Relaxed structures: LaVO4

In LaVO4, a fraction x of the V atoms was replaced by Ta. Every composition used one cell of 12 atoms with 2 of these sites, and the atoms and the lattice relaxed.

La2TaVO8 (I-4m2), relaxed in PBEsol (VASP):
{"group": "I-4m2", "cell": {"a": 7.497, "c": 6.67}, "sites": [["La", "2a", 0, 0, 0], ["La", "2c", 0, 0.5, 0.25], ["O", "8i", 0, 0.1857, 0.3171], ["O", "8i", 0, 0.3223, 0.9129], ["Ta", "2b", 0, 0, 0.5], ["V", "2d", 0, 0.5, 0.75]]}

La2TaVO8 (I-4m2), relaxed in vdW-DF-cx (SIESTA):
{"group": "I-4m2", "cell": {"a": 7.528, "c": 6.726}, "sites": [["La", "2a", 0, 0, 0], ["La", "2c", 0, 0.5, 0.25], ["O", "8i", 0, 0.1853, 0.3184], ["O", "8i", 0, 0.3222, 0.9124], ["Ta", "2b", 0, 0, 0.5], ["V", "2d", 0, 0.5, 0.75]]}

LaTaO4 (I41/amd), relaxed in r2SCAN (VASP):
{"group": "I4_1/amd", "origin": 2, "cell": {"a": 7.591, "c": 6.896}, "sites": [["La", "4b", 0, 0.25, 0.375], ["O", "16h", 0, 0.0642, 0.7003], ["Ta", "4a", 0, 0.25, 0.875]]}
